Relaxed structures: GeO2

Films of GeO2 were cut with (001) or (100) faces. Each has the bulk's composition, and bare surfaces. The in-plane lattice was held at the bulk's, and all atoms relaxed.

GeO2 (Pnma), relaxed in PBEsol (GPAW) (doubtful: it relaxed to a cell whose proportions differ from the given one's by over 8%):
{"group": "Pnma", "cell": {"a": 4.745, "b": 3.69, "c": 8.264}, "sites": [["Ge", "4c", 0.0867, 0.25, 0.8681], ["O", "4c", 0.0003, 0.25, 0.0886], ["O", "4c", 0.044, 0.75, 0.3356]]}

The (001) surface of GeO2 (Pnma), 12.2 Å film, relaxed in HSE06 (VASP):
18
Lattice="5.1495 0 0 0 3.7379 0 0 0 23.8066" pbc="T T F"
O 5.023 0.934 6.48
Ge 4.746 2.803 7.013
O 3.033 2.803 7.294
O 0.47 2.803 8.518
Ge 2.183 2.803 8.821
O 2.43 0.934 9.214
O 2.685 2.803 10.58
Ge 2.925 0.934 10.975
O 4.626 0.934 11.322
O 2.051 0.934 12.485
Ge 0.35 0.934 12.832
O 0.111 2.803 13.227
O 5.005 0.934 14.592
Ge 4.758 2.803 14.986
O 3.045 2.803 15.289
O 0.458 2.803 16.512
Ge 2.171 2.803 16.794
O 2.449 0.934 17.326

The (001) surface of GeO2 (Pnma), 12.2 Å film, relaxed in PBEsol (GPAW):
18
Lattice="4.7377 0 0 0 3.693 0 0 0 23.8066" pbc="T T F"
O 4.724 0.923 6.327
Ge 4.324 2.77 6.829
O 2.555 2.77 7.048
O 0.206 2.77 8.508
Ge 1.965 2.77 8.745
O 2.378 0.923 9.104
O 2.383 2.77 10.567
Ge 2.793 0.923 10.924
O 4.545 0.923 11.197
O 2.176 0.923 12.61
Ge 0.424 0.923 12.882
O 0.015 2.77 13.24
O 0.009 0.923 14.702
Ge 4.334 2.77 15.061
O 2.575 2.77 15.299
O 0.186 2.77 16.758
Ge 1.955 2.77 16.977
O 2.356 0.923 17.48

The (001) surface of GeO2 (Pnma), 12.2 Å film, relaxed in r2SCAN (VASP):
18
Lattice="4.8024 0 0 0 3.6865 0 0 0 23.8066" pbc="T T F"
O 4.725 0.922 6.377
Ge 4.388 2.765 6.888
O 2.648 2.765 7.128
O 0.265 2.765 8.518
Ge 1.999 2.765 8.777
O 2.372 0.922 9.142
O 2.453 2.765 10.577
Ge 2.825 0.922 10.939
O 4.552 0.922 11.228
O 2.151 0.922 12.579
Ge 0.424 0.922 12.867
O 0.052 2.765 13.23
O 4.773 0.922 14.665
Ge 4.4 2.765 15.029
O 2.666 2.765 15.289
O 0.247 2.765 16.679
Ge 1.987 2.765 16.919
O 2.323 0.922 17.429
